Relaxed structures: CoNiSi2

Biaxial strain was applied to CoNiSi2 in the (001) plane. Positive strain is tensile. Indices refer to the conventional cell of the ordered crystal (Pmc21). The atoms and the rest of the lattice relaxed, so that the only stress is the imposed one.

CoNiSi2 (Pmc21), -1% biaxial strain in the (001) plane, relaxed in r2SCAN (VASP):
{"group": "Pmc2_1", "cell": {"a": 3.086, "b": 5.717, "c": 5.223}, "sites": [["Co", "2b", 0.5, 0.4423, 0.4935], ["Ni", "2a", 0, 0.0573, 0.504], ["Si", "2a", 0, 0.3272, 0.1841], ["Si", "2b", 0.5, 0.1865, 0.8184]]}

CoNiSi2 (Pmc21), -1% biaxial strain in the (001) plane, relaxed in PBEsol (VASP):
{"group": "Pmc2_1", "cell": {"a": 3.064, "b": 5.7, "c": 5.249}, "sites": [["Co", "2b", 0.5, 0.4408, 0.4928], ["Ni", "2a", 0, 0.058, 0.5047], ["Si", "2a", 0, 0.3273, 0.1852], ["Si", "2b", 0.5, 0.1863, 0.8173]]}

CoNiSi2 (Pmc21), -0.5% biaxial strain in the (001) plane, relaxed in r2SCAN (VASP):
{"group": "Pmc2_1", "cell": {"a": 3.102, "b": 5.746, "c": 5.202}, "sites": [["Co", "2b", 0.5, 0.4432, 0.4937], ["Ni", "2a", 0, 0.0569, 0.5038], ["Si", "2a", 0, 0.3276, 0.1843], ["Si", "2b", 0.5, 0.1864, 0.8182]]}

CoNiSi2 (Pmc21), -0.5% biaxial strain in the (001) plane, relaxed in PBEsol (VASP):
{"group": "Pmc2_1", "cell": {"a": 3.079, "b": 5.729, "c": 5.224}, "sites": [["Co", "2b", 0.5, 0.4416, 0.4929], ["Ni", "2a", 0, 0.0576, 0.5045], ["Si", "2a", 0, 0.3278, 0.1854], ["Si", "2b", 0.5, 0.1861, 0.8172]]}

CoNiSi2 (Pmc21), +0.5% biaxial strain in the (001) plane, relaxed in r2SCAN (VASP):
{"group": "Pmc2_1", "cell": {"a": 3.133, "b": 5.803, "c": 5.16}, "sites": [["Co", "2b", 0.5, 0.445, 0.4939], ["Ni", "2a", 0, 0.056, 0.5035], ["Si", "2a", 0, 0.3284, 0.1847], ["Si", "2b", 0.5, 0.1861, 0.8179]]}

CoNiSi2 (Pmc21), +0.5% biaxial strain in the (001) plane, relaxed in PBEsol (VASP):
{"group": "Pmc2_1", "cell": {"a": 3.11, "b": 5.787, "c": 5.18}, "sites": [["Co", "2b", 0.5, 0.4432, 0.4932], ["Ni", "2a", 0, 0.0567, 0.5041], ["Si", "2a", 0, 0.3286, 0.1858], ["Si", "2b", 0.5, 0.1858, 0.8169]]}

CoNiSi2 (Pmc21), +1% biaxial strain in the (001) plane, relaxed in r2SCAN (VASP):
{"group": "Pmc2_1", "cell": {"a": 3.149, "b": 5.832, "c": 5.139}, "sites": [["Co", "2b", 0.5, 0.446, 0.4941], ["Ni", "2a", 0, 0.0555, 0.5033], ["Si", "2a", 0, 0.3289, 0.185], ["Si", "2b", 0.5, 0.186, 0.8176]]}

CoNiSi2 (Pmc21), +1% biaxial strain in the (001) plane, relaxed in PBEsol (VASP):
{"group": "Pmc2_1", "cell": {"a": 3.125, "b": 5.815, "c": 5.158}, "sites": [["Co", "2b", 0.5, 0.444, 0.4934], ["Ni", "2a", 0, 0.0563, 0.5039], ["Si", "2a", 0, 0.3291, 0.1861], ["Si", "2b", 0.5, 0.1856, 0.8167]]}

CoNiSi2 (Pmc21), +1% biaxial strain in the (001) plane, other dimensions held, relaxed in r2SCAN (VASP):
{"group": "Pmc2_1", "cell": {"a": 3.149, "b": 5.832, "c": 5.181}, "sites": [["Co", "2b", 0.5, 0.4456, 0.4944], ["Ni", "2a", 0, 0.0556, 0.503], ["Si", "2a", 0, 0.3286, 0.1851], ["Si", "2b", 0.5, 0.1863, 0.8175]]}

CoNiSi2 (Pmc21), +1% biaxial strain in the (001) plane, other dimensions held, relaxed in PBEsol (VASP):
{"group": "Pmc2_1", "cell": {"a": 3.125, "b": 5.815, "c": 5.202}, "sites": [["Co", "2b", 0.5, 0.4437, 0.4936], ["Ni", "2a", 0, 0.0563, 0.5036], ["Si", "2a", 0, 0.3288, 0.1863], ["Si", "2b", 0.5, 0.1859, 0.8165]]}
